Relaxed structures: WMoGe2

Films of WMoGe2 with (11-20) faces were cut to different thicknesses. Each has the bulk's composition, and bare surfaces. The in-plane lattice was held at the bulk's, and all atoms relaxed.

WMoGe2 (P-6m2), relaxed in r2SCAN:
{"group": "P-6m2", "cell": {"a": 3.208, "c": 7.108}, "sites": [["Ge", "2i", "2/3", "1/3", 0.2519], ["Mo", "1b", 0, 0, 0.5], ["W", "1a", 0, 0, 0]]}

WMoGe2 (P-6m2), relaxed in PBEsol:
{"group": "P-6m2", "cell": {"a": 3.166, "c": 7.169}, "sites": [["Ge", "2i", "2/3", "1/3", 0.2523], ["Mo", "1b", 0, 0, 0.5], ["W", "1a", 0, 0, 0]]}

The (11-20) surface of WMoGe2 (P-6m2), 6.3 Å film, relaxed in r2SCAN:
16
Lattice="7.1074 0 0 0 5.5566 0 0 0 17.7474" pbc="T T F"
Ge 1.752 4.834 6.075
Ge 5.355 4.834 6.075
Mo 3.554 3.146 6.801
W 0 3.124 6.945
Ge 1.824 1.562 7.785
Ge 5.283 1.562 7.785
Mo 3.554 5.225 8.116
W 0 5.349 8.162
Mo 3.554 2.446 9.631
W 0 2.57 9.585
Ge 1.824 4.341 9.962
Ge 5.283 4.341 9.962
W 0 0.346 10.803
Mo 3.554 0.368 10.947
Ge 1.752 2.055 11.672
Ge 5.355 2.055 11.672

The (11-20) surface of WMoGe2 (P-6m2), 6.3 Å film, relaxed in PBEsol:
16
Lattice="7.1687 0 0 0 5.4837 0 0 0 17.7474" pbc="T T F"
Ge 1.773 4.753 6.162
Ge 5.396 4.753 6.162
Mo 3.584 3.079 6.812
W 0 3.05 6.951
Ge 1.844 1.561 7.817
Ge 5.325 1.561 7.817
Mo 3.584 5.192 8.132
W 0 5.297 8.168
Mo 3.584 2.45 9.616
W 0 2.556 9.579
Ge 1.844 4.302 9.931
Ge 5.325 4.302 9.931
W 0 0.308 10.797
Mo 3.584 0.337 10.935
Ge 1.773 2.012 11.586
Ge 5.396 2.012 11.586

The (11-20) surface of WMoGe2 (P-6m2), 7.9 Å film, relaxed in r2SCAN:
20
Lattice="7.1074 0 0 0 5.5566 0 0 0 19.3298" pbc="T T F"
Ge 1.746 4.915 5.998
Ge 5.361 4.915 5.998
Mo 3.554 3.232 6.897
W 0 3.213 6.969
Ge 1.804 1.642 7.879
Ge 5.303 1.642 7.879
Mo 3.554 5.305 8.068
W 0 5.363 8.123
W 0 2.48 9.665
Mo 3.554 2.458 9.665
Ge 1.795 4.347 9.665
Ge 5.312 4.347 9.665
W 0 5.363 11.207
Mo 3.554 5.305 11.262
Ge 1.804 1.642 11.451
Ge 5.303 1.642 11.451
W 0 3.213 12.36
Mo 3.554 3.232 12.433
Ge 1.746 4.915 13.332
Ge 5.361 4.915 13.332

The (11-20) surface of WMoGe2 (P-6m2), 7.9 Å film, relaxed in PBEsol:
20
Lattice="7.1687 0 0 0 5.4837 0 0 0 19.3298" pbc="T T F"
Ge 1.766 4.853 6.063
Ge 5.402 4.853 6.063
Mo 3.584 3.176 6.921
W 0 3.153 6.983
Ge 1.821 1.626 7.897
Ge 5.347 1.626 7.897
W 0 5.301 8.143
Mo 3.584 5.251 8.093
W 0 2.436 9.665
Mo 3.584 2.414 9.665
Ge 1.814 4.293 9.665
Ge 5.354 4.293 9.665
W 0 5.301 11.187
Mo 3.584 5.251 11.237
Ge 1.821 1.626 11.433
Ge 5.347 1.626 11.433
W 0 3.153 12.347
Mo 3.584 3.176 12.409
Ge 1.766 4.853 13.267
Ge 5.402 4.853 13.267

The (11-20) surface of WMoGe2 (P-6m2), 9.5 Å film, relaxed in r2SCAN:
24
Lattice="7.1074 0 0 0 5.5566 0 0 0 20.9123" pbc="T T F"
Ge 1.744 5.048 6.021
Ge 5.363 5.048 6.021
Mo 3.554 3.31 6.831
W 0 3.279 6.934
Ge 1.81 1.644 7.77
Ge 5.298 1.644 7.77
Mo 3.554 5.3 8.122
W 0 5.374 8.183
W 0 2.545 9.562
Mo 3.554 2.529 9.56
Ge 1.797 4.366 9.773
Ge 5.311 4.366 9.773
Ge 1.797 1.588 11.139
Ge 5.311 1.588 11.139
W 0 5.323 11.35
Mo 3.554 5.307 11.353
W 0 2.596 12.729
Mo 3.554 2.521 12.79
Ge 1.81 4.422 13.143
Ge 5.298 4.422 13.143
W 0 0.5 13.979
Mo 3.554 0.531 14.081
Ge 1.744 2.27 14.891
Ge 5.363 2.27 14.891

The (11-20) surface of WMoGe2 (P-6m2), 9.5 Å film, relaxed in PBEsol:
24
Lattice="7.1687 0 0 0 5.4837 0 0 0 20.9123" pbc="T T F"
Ge 1.766 4.949 6.096
Ge 5.403 4.949 6.096
Mo 3.584 3.238 6.876
W 0 3.213 6.961
Ge 1.825 1.635 7.815
Ge 5.343 1.635 7.815
W 0 5.326 8.211
Mo 3.584 5.261 8.158
W 0 2.513 9.588
Mo 3.584 2.504 9.584
Ge 1.814 4.324 9.771
Ge 5.354 4.324 9.771
Ge 1.814 1.582 11.142
Ge 5.354 1.582 11.142
Mo 3.584 5.246 11.328
W 0 5.255 11.324
W 0 2.584 12.701
Mo 3.584 2.519 12.754
Ge 1.825 4.376 13.097
Ge 5.343 4.376 13.097
W 0 0.471 13.951
Mo 3.584 0.496 14.036
Ge 1.766 2.208 14.816
Ge 5.403 2.208 14.816

The (11-20) surface of WMoGe2 (P-6m2), 11.1 Å film, relaxed in r2SCAN:
28
Lattice="7.1074 0 0 0 5.5566 0 0 0 22.4947" pbc="T T F"
Ge 1.748 5.015 6.011
Ge 5.359 5.015 6.011
Mo 3.554 3.303 6.857
W 0 3.282 6.965
Ge 1.814 1.7 7.814
Ge 5.293 1.7 7.814
Mo 3.554 5.379 8.07
W 0 5.451 8.122
W 0 2.581 9.618
Mo 3.554 2.571 9.619
Ge 1.792 4.424 9.676
Ge 5.316 4.424 9.676
Ge 1.796 1.652 11.247
Ge 5.311 1.652 11.247
W 0 5.363 11.247
Mo 3.554 5.367 11.247
Ge 1.792 4.424 12.819
Ge 5.316 4.424 12.819
W 0 2.581 12.877
Mo 3.554 2.571 12.875
Mo 3.554 5.379 14.425
W 0 5.451 14.372
Ge 1.814 1.7 14.681
Ge 5.293 1.7 14.681
W 0 3.282 15.53
Mo 3.554 3.303 15.637
Ge 1.748 5.015 16.483
Ge 5.359 5.015 16.483

The (11-20) surface of WMoGe2 (P-6m2), 11.1 Å film, relaxed in PBEsol:
28
Lattice="7.1687 0 0 0 5.4837 0 0 0 22.4947" pbc="T T F"
Ge 1.769 4.942 6.092
Ge 5.4 4.942 6.092
Mo 3.584 3.243 6.904
W 0 3.225 6.995
Ge 1.829 1.69 7.859
Ge 5.34 1.69 7.859
Mo 3.584 5.33 8.113
W 0 5.392 8.164
W 0 2.543 9.648
Mo 3.584 2.533 9.644
Ge 1.811 4.367 9.686
Ge 5.357 4.367 9.686
Ge 1.814 1.628 11.247
Ge 5.355 1.628 11.247
W 0 5.285 11.247
Mo 3.584 5.29 11.247
W 0 2.543 12.847
Ge 1.811 4.367 12.809
Ge 5.357 4.367 12.809
Mo 3.584 2.533 12.85
W 0 5.392 14.331
Mo 3.584 5.33 14.382
Ge 1.829 1.69 14.635
Ge 5.34 1.69 14.635
W 0 3.225 15.5
Mo 3.584 3.243 15.591
Ge 1.769 4.942 16.402
Ge 5.4 4.942 16.402
